Relaxed structures: Y5Sb3

One point defect at a time was put into Y5Sb3: Y vacancy (8-fold site); Y vacancy (15-fold site); Sb vacancy. The perfect cell has 32 atoms. Its lattice was held, and the atoms relaxed.

A neutral Y vacancy (8-fold site) in Y5Sb3 (P63/mcm), 32-atom cell, relaxed in r2SCAN:
{"group": "P312", "cell": {"a": 8.979, "c": 12.677}, "sites": [["Sb", "6l", 0.0039, 0.3895, 0.3736], ["Sb", "6l", 0.3879, 0.0028, 0.8751], ["Y", "1d", "1/3", "2/3", 0.5], ["Y", "1e", "2/3", "1/3", 0], ["Y", "1f", "2/3", "1/3", 0.5], ["Y", "2h", "1/3", "2/3", 0.2339], ["Y", "2i", "2/3", "1/3", 0.2508], ["Y", "6l", 0.001, 0.25, 0.1237], ["Y", "6l", 0.2502, 0.0015, 0.6256]]}

A neutral Y vacancy (8-fold site) in Y5Sb3 (P63/mcm), 32-atom cell, relaxed in PBEsol:
{"group": "P312", "cell": {"a": 8.876, "c": 12.466}, "sites": [["Sb", "6l", 0.0039, 0.3914, 0.3734], ["Sb", "6l", 0.3896, 0.0024, 0.8758], ["Y", "1d", "1/3", "2/3", 0.5], ["Y", "1e", "2/3", "1/3", 0], ["Y", "1f", "2/3", "1/3", 0.5], ["Y", "2h", "1/3", "2/3", 0.2336], ["Y", "2i", "2/3", "1/3", 0.2508], ["Y", "6l", 0.0009, 0.249, 0.1238], ["Y", "6l", 0.2491, 0.0014, 0.6257]]}

A neutral Y vacancy (15-fold site) in Y5Sb3 (P63/mcm), 32-atom cell, relaxed in r2SCAN:
{"group": "Amm2", "cell": {"a": 12.677, "b": 15.552, "c": 8.979}, "sites": [["Sb", "2a", 0, 0, 0.6178], ["Sb", "2b", 0.5, 0, 0.6143], ["Sb", "4c", 0.2597, 0, 0.389], ["Sb", "4d", 0, 0.1949, 0.193], ["Sb", "4e", 0.5, 0.193, 0.1933], ["Sb", "8f", 0.249, 0.1941, 0.8054], ["Y", "2b", 0.5, 0, 0.2506], ["Y", "4c", 0.2505, 0, 0.755], ["Y", "4d", 0, 0.1222, 0.8801], ["Y", "4e", 0.5, 0.1233, 0.8756], ["Y", "8f", 0.1252, 0.1615, 0.4959], ["Y", "8f", 0.2485, 0.1221, 0.1225], ["Y", "8f", 0.3748, 0.1684, 0.5006]]}

A neutral Y vacancy (15-fold site) in Y5Sb3 (P63/mcm), 32-atom cell, relaxed in PBEsol:
{"group": "Amm2", "cell": {"a": 12.466, "b": 15.373, "c": 8.876}, "sites": [["Sb", "2a", 0, 0, 0.3833], ["Sb", "2b", 0.5, 0, 0.3885], ["Sb", "4c", 0.2589, 0, 0.6093], ["Sb", "4d", 0, 0.195, 0.806], ["Sb", "4e", 0.5, 0.1939, 0.8057], ["Sb", "8f", 0.2489, 0.1948, 0.1951], ["Y", "2b", 0.5, 0, 0.7504], ["Y", "4c", 0.2504, 0, 0.246], ["Y", "4d", 0, 0.123, 0.1207], ["Y", "4e", 0.5, 0.123, 0.1243], ["Y", "8f", 0.1251, 0.1621, 0.5033], ["Y", "8f", 0.2492, 0.122, 0.8774], ["Y", "8f", 0.3748, 0.1685, 0.4996]]}

A neutral Sb vacancy in Y5Sb3 (P63/mcm), 32-atom cell, relaxed in r2SCAN:
{"group": "Amm2", "cell": {"a": 12.677, "b": 15.552, "c": 8.979}, "sites": [["Sb", "2b", 0.5, 0, 0.612], ["Sb", "4c", 0.2447, 0, 0.3907], ["Sb", "4d", 0, 0.1938, 0.1914], ["Sb", "4e", 0.5, 0.1931, 0.1943], ["Sb", "8f", 0.2487, 0.1933, 0.8071], ["Y", "2a", 0, 0, 0.2425], ["Y", "2b", 0.5, 0, 0.2505], ["Y", "4c", 0.2583, 0, 0.7522], ["Y", "4d", 0, 0.1214, 0.8696], ["Y", "4e", 0.5, 0.1252, 0.8756], ["Y", "8f", 0.1261, 0.1662, 0.5013], ["Y", "8f", 0.2505, 0.1244, 0.1252], ["Y", "8f", 0.3746, 0.167, 0.5004]]}

A neutral Sb vacancy in Y5Sb3 (P63/mcm), 32-atom cell, relaxed in PBEsol:
{"group": "Amm2", "cell": {"a": 12.466, "b": 15.373, "c": 8.876}, "sites": [["Sb", "2b", 0.5, 0, 0.3896], ["Sb", "4c", 0.2468, 0, 0.6089], ["Sb", "4d", 0, 0.1952, 0.8074], ["Sb", "4e", 0.5, 0.1939, 0.8049], ["Sb", "8f", 0.2484, 0.1944, 0.1938], ["Y", "2a", 0, 0, 0.7588], ["Y", "2b", 0.5, 0, 0.7507], ["Y", "4c", 0.2577, 0, 0.2469], ["Y", "4d", 0, 0.1212, 0.1287], ["Y", "4e", 0.5, 0.1246, 0.1239], ["Y", "8f", 0.1257, 0.1652, 0.4989], ["Y", "8f", 0.25, 0.124, 0.8755], ["Y", "8f", 0.3744, 0.1671, 0.4995]]}
